Orthorhombic Co2HfWO8 from first principles

This crystal was built from Mn2ZrWO8 (Amm2; itself made from CrVO4 by substitution) by replacing Mn by Co, then replacing Zr by Hf.

The DFT code relaxed the cell in PBE, with the DFT code's soft PAW datasets, plane waves to 420 eV, Gaussian smearing of 0.1 eV. That geometry also served for the hybrid HSE06. A copy was also relaxed with the machine-learned potential PET-OMat-S.

Computing times, on virtual CPUs of a shared Intel Xeon (Granite Rapids) server
Method | k-points | One run
PBE | 5×7×7 | 1.7 min on 6 CPUs
r2SCAN+rVV10 | 5×7×7 | 3.5 min on 4 CPUs
HSE06 | 3×4×4 | 2.4 min on 8 CPUs
PET-OMat-S | n/a | under 1 s on 1 CPU
One run is the wall time to compute the 12-atom cell from scratch, at fixed geometry with those k-points, plus any analysis of its bands, orbitals and charges, which differs between methods.

Spin-orbit coupling is left out of the properties listed below, though the crystal holds W. Bulk Co2HfWO8 was computed with parallel spins. At its relaxed geometry under PBE, the lower of two antiparallel starts ends about 45 meV per magnetic atom lower, so the moment, gap and stability given are not the ground state's.

The crystal is orthorhombic (Amm2). Its primitive cell in extended XYZ format, in Å:
12
Lattice="6.6212 0 0 0 2.9661 4.2746 0 -2.9661 4.2746" pbc="T T T"
O 3.311 1.639 4.082
O 0 -1.443 4.502
O 0 1.443 4.502
O 3.311 -1.639 4.082
O 1.747 0 1.815
O 5.187 0 6.653
O 1.435 0 6.653
O 4.874 0 1.815
Co 4.811 0 0.039
Co 1.81 0 0.039
Hf 3.311 0 2.983
W 0 0 5.581

Band gap (eV): PBE gives 0.22, HSE06 gives 2.78
Formation energy (eV/atom): PBE gives −1.699
Spin moment per atom (μB): PBE gives 0.67, HSE06 gives 0.67
Volume per atom (Å³): PBE gives 13.99, PET-OMat-S gives 13.62
Bulk modulus (GPa): PET-OMat-S gives 50

The PBE gap is so narrow that the bands may be crossed or inverted.

At 0 K, PET-OMat-S finds no imaginary vibration in a supercell of 48 atoms.